Monoclinic Nb6C5N from first principles

This crystal was derived from TiN (Fm-3m) by replacing 83.3% of the N by C in an ordered pattern, then replacing Ti by Nb.

We optimised the atoms and lattice with plane-wave LDA, keeping the symmetry. For comparison we relaxed it with the machine-learned potential PET-OMat-S and r2SCAN.

Computing times, on virtual CPUs of a shared Intel Xeon (Granite Rapids) server
Method | k-points | One run
LDA | 8×8×7 | 3.6 min on 1 CPU
r2SCAN | 8×8×7 | 3.4 min on 2 CPUs
PET-OMat-S | n/a | under 1 s on 1 CPU
One run is the wall time to compute the 12-atom cell from scratch, at fixed geometry with those k-points, plus any analysis of its bands, orbitals and charges, which differs between methods.

The density of states is a broadened average over interpolated bands, and can be 20% or more from the value at the Fermi level itself. The formation energy's elemental references include diamond-cubic C.

The crystal is monoclinic (C2/m). Its primitive cell in extended XYZ format, in Å:
12
Lattice="-2.2079 -2.2111 4.4187 4.4187 -2.2111 -2.2079 2.2053 4.4166 2.2053" pbc="T T T"
C 2.207 2.207 2.206
C 2.208 -0.004 4.416
C 4.416 -0.004 2.208
C 2.212 -0.001 -0.004
C 2.206 -2.212 2.213
N 0 -0.001 2.208
Nb 4.416 -0.005 4.381
Nb 2.191 2.153 4.399
Nb 4.38 2.206 2.206
Nb 0 -0.003 4.452
Nb 2.244 -0.003 2.209
Nb 4.433 0.049 0.015

At 0 K, PET-OMat-S finds no imaginary vibration at the zone centre.

Formation energy (eV/atom): LDA gives −0.765, PET-OMat-S gives −0.609, r2SCAN gives −0.786
Volume per atom (Å³): LDA gives 10.78, PET-OMat-S gives 11.41, r2SCAN gives 11.20
Bulk modulus (GPa): PET-OMat-S gives 278
Density of states within 0.4 eV of E_F (states/eV per atom): LDA gives 0.35, r2SCAN gives 0.34

It has no band gap in LDA, and the states at the Fermi level are mainly Nb d.